Relaxed structures: Zr5CN4

The amount of Hf in Zr5CN4 was varied, by putting it in place of one Zr atom (site 3 of 3) in cells of 40 and 10 atoms. In each cell the atoms and the lattice relaxed.

Hf substituting for Zr (site 3 of 3) in Zr5CN4 (R-3m), 5% Hf, relaxed in PBEsol (VASP):
{"group": "R3m", "cell": {"a": 6.474, "c": 39.611}, "sites": [["C", "3a", 0, 0, 0.5], ["C", "9b", 0.0019, 0.501, 0.4997], ["Hf", "3a", 0, 0, 0.8001], ["N", "3a", 0, 0, 0.0987], ["N", "3a", 0, 0, 0.3001], ["N", "3a", 0, 0, 0.6999], ["N", "3a", 0, 0, 0.9013], ["N", "9b", 0, 0.5, 0.3001], ["N", "9b", 0.0002, 0.5001, 0.9012], ["N", "9b", 0.1668, 0.3336, 0.0333], ["N", "9b", 0.1688, 0.3375, 0.4324], ["Zr", "3a", 0, 0, 0], ["Zr", "3a", 0, 0, 0.1998], ["Zr", "3a", 0, 0, 0.3995], ["Zr", "3a", 0, 0, 0.6006], ["Zr", "9b", 0.0001, 0.5, 0.8], ["Zr", "9b", 0.0001, 0.5, 0.1999], ["Zr", "9b", 0.0003, 0.5002, 0.0001], ["Zr", "9b", 0.1667, 0.3335, 0.7327], ["Zr", "9b", 0.1667, 0.3335, 0.9339]]}

Hf substituting for Zr (site 3 of 3) in Zr5CN4 (R-3m), 20% Hf, relaxed in PBEsol (VASP):
10
Lattice="-1.6145 2.7964 0 3.229 0 0 1.6145 -0.9321 -13.1848" pbc="T T T"
N 3.229 0 -11.871
Zr 1.614 0.932 -10.562
N 0 1.864 -9.266
Zr 3.229 0 -7.898
C 1.614 0.932 -6.556
Hf 0 1.864 -5.277
N 3.229 0 -3.949
Zr 1.614 0.932 -2.621
N 0 1.864 -1.323
Zr 3.229 0 -0.008
